Crystal record: Dy2Ni3B6 (Cmmm)

The starting structure is Materials Project mp-1103438.

VASP relaxed the atoms and the lattice in PBE, with PBE PAW potentials (B, Ni_pv, Dy_3), a 520 eV cutoff, Gaussian smearing of 0.1 eV and 5×5×8 k-points along the computed cell's own vectors. The spins are collinear and spin–orbit coupling is left out, so no moment has an orbital part. An atom's moment is the part within a sphere round it, so the atoms' moments needn't add up to the cell's.

Computing times, on virtual CPUs of a shared Intel Xeon server
Method | k-points | Work | Runs | Total CPU time
PBE (VASP) | 5×5×8 | 1 cell of 11 atoms, relaxed | 6 | 3.2 h
A total includes any relaxation, mostly from another method's geometry, and further runs for band edges, spin states, other properties or references, whose cells and meshes can differ.

The 4f electrons of Dy are frozen in the core, as in Dy³⁺, so no computed moment includes theirs. By Hund's rules the free ion has 10 μB, from spin and orbit together, and a crystal's field can lower that. The PBE formation energy is against the pure elements, each relaxed by the same method, and has no fitted corrections. In a test on known compounds, such values lay typically 0.05 eV per atom from measured enthalpies, and over 0.18 in one case of ten. It doesn't show whether the crystal is stable against other compounds.

The crystal is orthorhombic (Cmmm). Its 11-atom cell in JSON:
{"lattice_angstrom": [[3.8566, -4.3236, 0.0], [3.8566, 4.3236, 0.0], [0.0, 0.0, 3.4718]], "species": ["B", "B", "B", "B", "B", "B", "Ni", "Ni", "Ni", "Dy", "Dy"], "fractional": [[0.3849, 0.0852, 0.5], [0.6151, 0.9148, 0.5], [0.0852, 0.3849, 0.5], [0.9148, 0.6151, 0.5], [0.3869, 0.3869, 0.5], [0.6131, 0.6131, 0.5], [0.0, 0.0, 0.5], [0.2274, 0.2274, 0.0], [0.7726, 0.7726, 0.0], [0.2754, 0.7246, 0.0], [0.7246, 0.2754, 0.0]]}

Spin moments in μB, without the 4f electrons of Dy, in the same order of atoms:
PBE: 0.00 0.00 0.00 0.00 0.00 0.00 0.00 0.00 0.00 0.00 0.00

Net spin moment of the 11-atom cell, without the 4f electrons of Dy: PBE gives 0.00 μB
Formation energy: PBE gives −0.573 eV/atom
Volume: PBE gives 10.53 Å³ per atom

In PBE the state given has no atom with a moment of 0.1 μB or more, and no gap or one of under 0.1 eV. Its spins started with sizes of 1.5 μB on Ni. The crystal was first relaxed from a start with parallel spins, and two other patterns of signs were then tried at that geometry. Both ended with much the same moments as the first. An order that wasn't tried may lie lower. The relaxation kept the symmetry of the atoms and their starting spins. Any distortions of under 0.02 Å were then averaged out.